Cubic CuCo2P2I2 from first principles

CuCo2P2I2 was derived from CuRh2P2I2 (F-43m; itself made from CuRh2Se4 by substitution) by replacing Rh by Co.

VASP relaxed the cell in PBE, with PBE PAW potentials (P, Co, Cu, I), a 500 eV cutoff, Gaussian smearing of 0.1 eV. A copy was also relaxed with the machine-learned potential MACE-MPA-0.

Computing times, on virtual CPUs of a shared server
Method | k-points | One run
PBE (VASP) | 5×5×5 | 2.3 min on 6 CPUs
MACE-MPA-0 | n/a | 1 s on 1 CPU
One run is the wall time to compute the 14-atom cell from scratch, at fixed geometry with those k-points, plus any analysis of its bands, orbitals and charges, which differs between methods.

A machine-learned potential finds that this structure, once disturbed, distorts and gains at least 42 meV per atom. The density of states is a broadened average over interpolated bands, and can be 20% or more from the value at the Fermi level itself. The orbitals' densities at the program's own Fermi level add up to more than the PBE density of states. Two such values in three are over 10% too low, and some by half. The formation energy's elemental references include the I2 molecule and orthorhombic P. Bulk CuCo2P2I2 was computed with parallel spins. At its relaxed geometry under PBE, one antiparallel start ends about 25 meV per magnetic atom higher, and no other order was tried.

data_CuCo2P2I2
_symmetry_space_group_name_H-M 'F-43m'
_symmetry_Int_Tables_number 216
_cell_length_a 10.636
_cell_length_b 10.636
_cell_length_c 10.636
_cell_angle_alpha 90
_cell_angle_beta 90
_cell_angle_gamma 90
loop_
_atom_site_label
_atom_site_fract_x
_atom_site_fract_y
_atom_site_fract_z
P1 0.0914 0.0914 0.4086
Cu1 0.25 0.25 0.25
Cu2 0 0 0
Co1 0.114 0.114 0.614
I1 0.1337 0.1337 0.8663

Property | PBE | MACE-MPA-0
Formation energy (eV/atom) | −0.026 | −0.045
Spin moment per atom (μB) | 0.14 | n/a
Volume per atom (Å³) | 21.49 | 21.05
Density of states within 0.4 eV of E_F (states/eV per atom) | 0.55 | n/a

It has no band gap in PBE.

At 0 K, MACE-MPA-0 finds it unstable, with imaginary vibration at the zone centre (down to 121i cm⁻¹).